Relaxed structures: KNaZnO2

Films of KNaZnO2 were cut with (001), (010) or (110) faces. Each has the bulk's composition, and bare surfaces. The in-plane lattice was held at the bulk's, and all atoms relaxed.

KNaZnO2 (C2/c), relaxed in HSE06:
{"group": "C2/c", "cell": {"a": 7.01, "b": 9.69, "c": 5.521, "beta": 126.18}, "sites": [["K", "4e", 0, 0.1233, 0.75], ["Na", "4e", 0, 0.2294, 0.25], ["O", "8f", 0.1811, 0.3932, 0.6322], ["Zn", "4e", 0, 0.4902, 0.75]]}

KNaZnO2 (C2/c), relaxed in PBEsol:
{"group": "C2/c", "cell": {"a": 7.006, "b": 9.612, "c": 5.518, "beta": 126.47}, "sites": [["K", "4e", 0, 0.1221, 0.75], ["Na", "4e", 0, 0.23, 0.25], ["O", "8f", 0.1832, 0.3939, 0.6348], ["Zn", "4e", 0, 0.4887, 0.75]]}

KNaZnO2 (C2/c), relaxed in r2SCAN:
{"group": "C2/c", "cell": {"a": 6.985, "b": 9.611, "c": 5.514, "beta": 126.23}, "sites": [["K", "4e", 0, 0.1254, 0.75], ["Na", "4e", 0, 0.2289, 0.25], ["O", "8f", 0.181, 0.3925, 0.6326], ["Zn", "4e", 0, 0.4901, 0.75]]}

KNaZnO2 (C2/c), relaxed in r2SCAN+D4:
{"group": "C2/c", "cell": {"a": 6.981, "b": 9.564, "c": 5.506, "beta": 126.37}, "sites": [["K", "4e", 0, 0.1264, 0.75], ["Na", "4e", 0, 0.2283, 0.25], ["O", "8f", 0.1811, 0.392, 0.6335], ["Zn", "4e", 0, 0.4902, 0.75]]}

The (001) surface of KNaZnO2 (C2/c), 8.9 Å film, relaxed in HSE06:
20
Lattice="5.9788 -0.0205 0 -1.8504 5.6853 0 0 0 20.6786" pbc="T T F"
O 5.316 1.704 6.691
K -1.16 4.369 6.682
Na 1.419 2.409 6.833
Zn 3.931 0.672 7.24
O 1.571 4.544 7.488
O 2.619 1.402 8.587
Na 2.964 3.627 9.147
Zn 0.644 5.191 9.184
K -0.094 1.754 9.306
O -1.044 4.463 9.822
O 1.651 4.595 10.857
K 2.552 1.618 11.372
Zn -0.036 3.866 11.494
Na 3.622 5.41 11.531
O -0.161 1.97 12.092
O -0.964 4.513 13.191
Zn 4.505 2.679 13.438
Na 1.038 0.964 13.845
O 3.12 1.647 13.988
K 1.767 4.689 13.997

The (001) surface of KNaZnO2 (C2/c), 8.9 Å film, relaxed in PBEsol:
20
Lattice="5.9474 0.0001 0 -1.8211 5.6617 0 0 0 20.6786" pbc="T T F"
O 5.278 1.764 6.73
K -1.126 4.383 6.745
Na 1.442 2.403 6.813
Zn 3.931 0.684 7.258
O 1.576 4.546 7.487
O 2.592 1.411 8.601
Na 2.958 3.619 9.153
Zn 0.658 5.189 9.193
K -0.074 1.768 9.309
O -1.023 4.443 9.814
O 1.658 4.589 10.865
K 2.53 1.602 11.369
Zn -0.023 3.843 11.486
Na 3.624 5.413 11.526
O -0.136 1.959 12.077
O -0.941 4.486 13.192
Zn 4.472 2.686 13.421
Na 1.014 0.967 13.865
O 3.125 1.606 13.948
K 1.761 4.649 13.933

The (001) surface of KNaZnO2 (C2/c), 8.9 Å film, relaxed in r2SCAN:
20
Lattice="5.9442 -0.0174 0 -1.8368 5.6533 0 0 0 20.6786" pbc="T T F"
O 5.304 1.705 6.704
K -1.154 4.374 6.728
Na 1.449 2.387 6.811
Zn 3.933 0.662 7.246
O 1.579 4.512 7.498
O 2.617 1.396 8.592
Na 2.954 3.597 9.155
Zn 0.657 5.165 9.19
K -0.071 1.75 9.306
O -1.04 4.462 9.818
O 1.648 4.546 10.861
K 2.516 1.605 11.372
Zn -0.049 3.843 11.488
Na 3.598 5.393 11.523
O -0.172 1.959 12.087
O -0.971 4.497 13.181
Zn 4.456 2.676 13.433
Na 0.996 0.968 13.868
O 3.085 1.632 13.974
K 1.763 4.634 13.95

The (001) surface of KNaZnO2 (C2/c), 8.9 Å film, relaxed in r2SCAN+D4:
20
Lattice="5.9257 -0.0128 0 -1.8268 5.6371 0 0 0 20.6786" pbc="T T F"
O 5.304 1.701 6.706
K -1.14 4.363 6.731
Na 1.462 2.378 6.811
Zn 3.933 0.66 7.251
O 1.585 4.496 7.501
O 2.624 1.396 8.599
Na 2.957 3.587 9.157
Zn 0.667 5.151 9.194
K -0.06 1.744 9.307
O -1.036 4.464 9.816
O 1.649 4.521 10.862
K 2.5 1.604 11.372
Zn -0.054 3.834 11.485
Na 3.582 5.385 11.521
O -0.184 1.952 12.079
O -0.972 4.49 13.178
Zn 4.433 2.675 13.428
Na 0.978 0.97 13.868
K 1.753 4.622 13.948
O 3.062 1.634 13.972

The (010) surface of KNaZnO2 (C2/c), 9.6 Å film, relaxed in HSE06:
20
Lattice="5.8261 -0.0093 0 -1.305 5.366 0 0 0 22.2291" pbc="T T F"
Na 1.457 -0.002 6.629
O 2.924 1.069 7.755
O 4.51 4.283 7.755
K 0.804 2.681 7.878
Zn 4.37 -0.007 8.635
Zn 3.717 2.676 8.557
O 5.041 1.588 9.696
O 2.393 3.764 9.696
K 1.457 -0.002 10.016
Na 0.804 2.681 10.981
Na 3.717 2.676 11.248
K 4.37 -0.007 12.213
O 2.128 1.592 12.533
O -0.52 3.769 12.533
Zn 1.457 -0.002 13.594
Zn 0.804 2.681 13.672
K 3.717 2.676 14.351
O 0.011 1.073 14.474
O 1.597 4.288 14.474
Na 4.37 -0.007 15.6

The (010) surface of KNaZnO2 (C2/c), 9.6 Å film, relaxed in PBEsol:
20
Lattice="5.7939 0 0 -1.2891 5.3654 0 0 0 22.2291" pbc="T T F"
Na 1.448 0 6.639
O 2.9 1.079 7.789
O 4.502 4.286 7.789
K 0.804 2.683 7.906
Zn 3.701 2.683 8.568
Zn 4.345 0 8.652
O 5.025 1.588 9.704
O 2.377 3.777 9.704
K 1.448 0 10.018
Na 0.804 2.683 10.985
Na 3.701 2.683 11.244
K 4.345 0 12.211
O 2.128 1.588 12.525
O -0.52 3.777 12.525
Zn 1.448 0 13.577
Zn 0.804 2.683 13.661
K 3.701 2.683 14.323
O 0.003 1.079 14.44
O 1.605 4.286 14.44
Na 4.345 0 15.59

The (010) surface of KNaZnO2 (C2/c), 9.6 Å film, relaxed in r2SCAN:
20
Lattice="5.8118 -0.0194 0 -1.3111 5.3465 0 0 0 22.2291" pbc="T T F"
Na 1.453 -0.005 6.621
O 2.912 1.055 7.775
O 4.494 4.262 7.775
K 0.797 2.668 7.884
Zn 4.359 -0.015 8.648
Zn 3.703 2.659 8.574
O 5.025 1.572 9.711
O 2.382 3.745 9.711
K 1.453 -0.005 10.029
Na 0.797 2.668 10.977
Na 3.703 2.659 11.252
K 4.359 -0.015 12.2
O 2.119 1.582 12.518
O -0.524 3.755 12.518
Zn 1.453 -0.005 13.581
Zn 0.797 2.668 13.655
K 3.703 2.659 14.345
O 0.007 1.065 14.454
O 1.588 4.272 14.454
Na 4.359 -0.015 15.608

The (010) surface of KNaZnO2 (C2/c), 9.6 Å film, relaxed in r2SCAN+D4:
20
Lattice="5.7903 -0.0175 0 -1.3046 5.3384 0 0 0 22.2291" pbc="T T F"
Na 1.448 -0.004 6.622
O 2.9 1.056 7.779
O 4.481 4.257 7.779
K 0.795 2.665 7.886
Zn 3.69 2.656 8.583
Zn 4.343 -0.013 8.654
O 5.008 1.569 9.719
O 2.373 3.743 9.719
K 1.448 -0.004 10.035
Na 0.795 2.665 10.974
Na 3.69 2.656 11.256
K 4.343 -0.013 12.194
O 2.113 1.578 12.51
O -0.523 3.751 12.51
Zn 1.448 -0.004 13.575
Zn 0.795 2.665 13.646
K 3.69 2.656 14.343
O 0.004 1.064 14.45
O 1.586 4.265 14.45
Na 4.343 -0.013 15.607

The (110) surface of KNaZnO2 (C2/c), 9.7 Å film, relaxed in HSE06:
20
Lattice="5.5224 0.0078 0 -2.0761 5.6068 0 0 0 21.5336" pbc="T T F"
K 2.959 2.143 6.54
O 2.441 4.649 6.915
Na 0.156 0.888 7.092
O -0.416 2.833 7.991
Zn 0.944 4.364 8.099
Zn 3.748 4.226 8.425
O 1.667 0.119 8.595
Na 1 2.052 9.646
O 2.314 3.939 9.719
K 3.759 1.041 10.136
K -1.042 4.699 11.398
O 0.403 1.801 11.815
Na 1.718 3.689 11.887
O 3.127 0.014 12.939
Zn 4.491 1.522 13.109
Zn 1.773 1.376 13.435
O 3.133 2.907 13.543
Na 2.561 4.853 14.441
O 0.276 1.091 14.619
K -0.242 3.597 14.994

The (110) surface of KNaZnO2 (C2/c), 9.7 Å film, relaxed in PBEsol:
20
Lattice="5.5181 0 0 -2.0823 5.5709 0 0 0 21.5336" pbc="T T F"
K 2.958 2.105 6.614
O 2.441 4.598 6.928
Na 0.165 0.883 7.066
O -0.425 2.815 8.01
Zn 0.941 4.337 8.094
Zn 3.745 4.203 8.45
O 1.682 0.133 8.583
Na 1 2.041 9.644
O 2.313 3.929 9.734
K 3.764 1.024 10.13
K -1.057 4.672 11.403
O 0.394 1.768 11.8
Na 1.707 3.655 11.889
O 1.025 5.564 12.95
Zn 4.48 1.493 13.084
Zn 1.766 1.359 13.439
O 3.132 2.882 13.523
Na 2.542 4.814 14.467
O 0.266 1.099 14.605
K -0.251 3.591 14.92

The (110) surface of KNaZnO2 (C2/c), 9.7 Å film, relaxed in r2SCAN:
20
Lattice="5.5048 0.0131 0 -2.0641 5.5743 0 0 0 21.5336" pbc="T T F"
K 2.92 2.076 6.641
O 2.425 4.641 6.93
Na 0.155 0.896 7.064
O -0.422 2.819 8.018
Zn 0.937 4.343 8.11
Zn 3.732 4.227 8.432
O 1.658 0.141 8.588
Na 0.987 2.04 9.652
O 2.306 3.916 9.724
K 3.743 1.06 10.142
K -1.029 4.651 11.391
O 0.407 1.795 11.81
Na 1.727 3.671 11.882
O 1.056 5.571 12.945
Zn 4.487 1.498 13.101
Zn 1.777 1.369 13.424
O 3.136 2.892 13.516
Na 2.559 4.815 14.469
O 0.289 1.071 14.603
K -0.206 3.636 14.893

The (110) surface of KNaZnO2 (C2/c), 9.7 Å film, relaxed in r2SCAN+D4:
20
Lattice="5.4955 0.0108 0 -2.0629 5.555 0 0 0 21.5336" pbc="T T F"
K 2.917 2.052 6.652
O 2.418 4.621 6.932
Na 0.158 0.895 7.061
O -0.426 2.803 8.031
Zn 0.935 4.325 8.117
Zn 3.723 4.212 8.437
O 1.657 0.145 8.587
Na 0.986 2.029 9.655
O 2.299 3.906 9.729
K 3.736 1.062 10.143
K -1.029 4.628 11.391
O 0.408 1.784 11.804
Na 1.721 3.661 11.879
O 1.05 5.545 12.946
Zn 4.48 1.489 13.097
Zn 1.773 1.365 13.416
O 3.133 2.887 13.503
Na 2.549 4.794 14.473
O 0.289 1.069 14.601
K -0.21 3.638 14.882
